Relaxed structures: NbWO5

Hydrostatic pressure was applied to NbWO5. The atoms and the lattice relaxed at each pressure.

NbWO5 (I4mm), at 1.5 GPa, relaxed in PBEsol (VASP):
{"group": "I4mm", "cell": {"a": 5.235, "c": 9.252}, "sites": [["Nb", "2a", 0, 0, 0.7987], ["O", "2a", 0, 0, 0.0032], ["O", "8c", 0.2467, 0.2467, 0.2493], ["W", "2a", 0, 0, 0.201]]}

NbWO5 (I4mm), at 3 GPa, relaxed in PBEsol (VASP):
{"group": "I4mm", "cell": {"a": 5.23, "c": 9.171}, "sites": [["Nb", "2a", 0, 0, 0.7977], ["O", "2a", 0, 0, 0.003], ["O", "8c", 0.2467, 0.2467, 0.2494], ["W", "2a", 0, 0, 0.2018]]}

NbWO5 (I4mm), at 4.5 GPa, relaxed in PBEsol (VASP):
{"group": "I4mm", "cell": {"a": 5.227, "c": 9.086}, "sites": [["Nb", "2a", 0, 0, 0.7965], ["O", "2a", 0, 0, 0.0028], ["O", "8c", 0.2467, 0.2467, 0.2495], ["W", "2a", 0, 0, 0.2028]]}

NbWO5 (I4mm), at 6 GPa, relaxed in PBEsol (VASP):
{"group": "I4mm", "cell": {"a": 5.225, "c": 8.999}, "sites": [["Nb", "2a", 0, 0, 0.7953], ["O", "2a", 0, 0, 0.0026], ["O", "8c", 0.2467, 0.2467, 0.2496], ["W", "2a", 0, 0, 0.2038]]}
